Relaxed structures: MgLa4N

In MgLa4N, one N atom in 6 was replaced by C or O. All runs used one cell of 36 atoms, in which the atoms and the lattice relaxed.

MgLa4N (P-1), relaxed in r2SCAN:
{"group": "P-1", "cell": {"a": 6.481, "b": 7.117, "c": 8.398, "alpha": 103.38, "beta": 112.54, "gamma": 90.05}, "sites": [["La", "2i", 0.008, 0.4685, 0.2004], ["La", "2i", 0.1937, 0.9671, 0.2009], ["La", "2i", 0.2235, 0.8375, 0.6003], ["La", "2i", 0.3752, 0.3374, 0.5991], ["Mg", "2i", 0.4199, 0.2511, 0.0005], ["N", "1f", 0.5, 0, 0.5], ["N", "1g", 0, 0.5, 0.5]]}

MgLa4N (P-1), relaxed in PBEsol:
{"group": "P-1", "cell": {"a": 6.36, "b": 6.915, "c": 8.228, "alpha": 103.37, "beta": 112.57, "gamma": 90.05}, "sites": [["La", "2i", 0.0082, 0.4738, 0.1967], ["La", "2i", 0.1895, 0.9724, 0.1972], ["La", "2i", 0.2203, 0.8418, 0.6008], ["La", "2i", 0.3789, 0.3416, 0.5997], ["Mg", "2i", 0.425, 0.251, 0.0005], ["N", "1f", 0.5, 0, 0.5], ["N", "1g", 0, 0.5, 0.5]]}

C substituting for N in MgLa4N (P-1), 1 in 6, relaxed in r2SCAN:
{"group": "P-1", "cell": {"a": 9.594, "b": 9.654, "c": 12.32, "alpha": 89.24, "beta": 68.61, "gamma": 79.93}, "sites": [["C", "1e", 0.5, 0.5, 0], ["La", "2i", 0.0528, 0.056, 0.8562], ["La", "2i", 0.095, 0.291, 0.0862], ["La", "2i", 0.1032, 0.7283, 0.3317], ["La", "2i", 0.162, 0.3855, 0.7878], ["La", "2i", 0.172, 0.9482, 0.5455], ["La", "2i", 0.2268, 0.6129, 0.0042], ["La", "2i", 0.2348, 0.0477, 0.2495], ["La", "2i", 0.2851, 0.2757, 0.4772], ["La", "2i", 0.3893, 0.3872, 0.192], ["La", "2i", 0.4283, 0.6207, 0.4214], ["La", "2i", 0.4394, 0.0603, 0.6635], ["La", "2i", 0.4959, 0.7222, 0.1253], ["Mg", "2i", 0.0293, 0.6118, 0.6113], ["Mg", "2i", 0.2974, 0.719, 0.721], ["Mg", "2i", 0.365, 0.9514, 0.9473], ["N", "1c", 0, 0.5, 0], ["N", "2i", 0.1681, 0.166, 0.6672], ["N", "2i", 0.3299, 0.8337, 0.3361]]}

C substituting for N in MgLa4N (P-1), 1 in 6, relaxed in PBEsol:
{"group": "P-1", "cell": {"a": 9.375, "b": 9.44, "c": 11.999, "alpha": 89.83, "beta": 68.83, "gamma": 80.54}, "sites": [["C", "1e", 0.5, 0.5, 0], ["La", "2i", 0.0523, 0.0577, 0.8615], ["La", "2i", 0.0981, 0.2895, 0.0891], ["La", "2i", 0.1044, 0.7265, 0.3281], ["La", "2i", 0.1659, 0.3868, 0.7879], ["La", "2i", 0.1669, 0.9469, 0.5462], ["La", "2i", 0.2254, 0.6147, 0.0068], ["La", "2i", 0.2339, 0.0478, 0.2455], ["La", "2i", 0.2838, 0.2743, 0.4728], ["La", "2i", 0.3878, 0.3903, 0.1974], ["La", "2i", 0.4303, 0.6202, 0.4238], ["La", "2i", 0.4397, 0.058, 0.6607], ["La", "2i", 0.4989, 0.2771, 0.8758], ["Mg", "2i", 0.0323, 0.609, 0.609], ["Mg", "2i", 0.2961, 0.7229, 0.7235], ["Mg", "2i", 0.3676, 0.9461, 0.9441], ["N", "1c", 0, 0.5, 0], ["N", "2i", 0.1674, 0.166, 0.6676], ["N", "2i", 0.3306, 0.8339, 0.336]]}

O substituting for N in MgLa4N (P-1), 1 in 6, relaxed in r2SCAN:
{"group": "P-1", "cell": {"a": 9.626, "b": 9.705, "c": 12.128, "alpha": 89.89, "beta": 68.03, "gamma": 80.67}, "sites": [["La", "2i", 0.0497, 0.0604, 0.8607], ["La", "2i", 0.0944, 0.2846, 0.0857], ["La", "2i", 0.1056, 0.7303, 0.3263], ["La", "2i", 0.1654, 0.3876, 0.7856], ["La", "2i", 0.169, 0.9456, 0.5466], ["La", "2i", 0.2266, 0.6002, 0.005], ["La", "2i", 0.2427, 0.0471, 0.2462], ["La", "2i", 0.2804, 0.2738, 0.4726], ["La", "2i", 0.3787, 0.3922, 0.1998], ["La", "2i", 0.4263, 0.6196, 0.4168], ["La", "2i", 0.4367, 0.0644, 0.6609], ["La", "2i", 0.4974, 0.7214, 0.1183], ["Mg", "2i", 0.0308, 0.6085, 0.6088], ["Mg", "2i", 0.3065, 0.7261, 0.7237], ["Mg", "2i", 0.3614, 0.9369, 0.941], ["N", "1c", 0, 0.5, 0], ["N", "2i", 0.1657, 0.167, 0.6663], ["N", "2i", 0.3357, 0.8341, 0.3304], ["O", "1e", 0.5, 0.5, 0]]}

O substituting for N in MgLa4N (P-1), 1 in 6, relaxed in PBEsol:
{"group": "P-1", "cell": {"a": 9.397, "b": 9.472, "c": 11.863, "alpha": 90.05, "beta": 111.49, "gamma": 99.14}, "sites": [["La", "2i", 0.0504, 0.4398, 0.6363], ["La", "2i", 0.0979, 0.2161, 0.4112], ["La", "2i", 0.1063, 0.7736, 0.1749], ["La", "2i", 0.166, 0.5544, 0.9541], ["La", "2i", 0.1687, 0.1126, 0.7139], ["La", "2i", 0.2254, 0.8964, 0.493], ["La", "2i", 0.2372, 0.4522, 0.2562], ["La", "2i", 0.2813, 0.2264, 0.0307], ["La", "2i", 0.3802, 0.1085, 0.2985], ["La", "2i", 0.4301, 0.8808, 0.0789], ["La", "2i", 0.4385, 0.4397, 0.8411], ["La", "2i", 0.4996, 0.778, 0.3803], ["Mg", "2i", 0.0337, 0.8922, 0.8921], ["Mg", "2i", 0.302, 0.7739, 0.7747], ["Mg", "2i", 0.3658, 0.5621, 0.5598], ["N", "1b", 0, 0, 0.5], ["N", "2i", 0.1663, 0.333, 0.834], ["N", "2i", 0.3351, 0.6665, 0.169], ["O", "1f", 0.5, 0, 0.5]]}
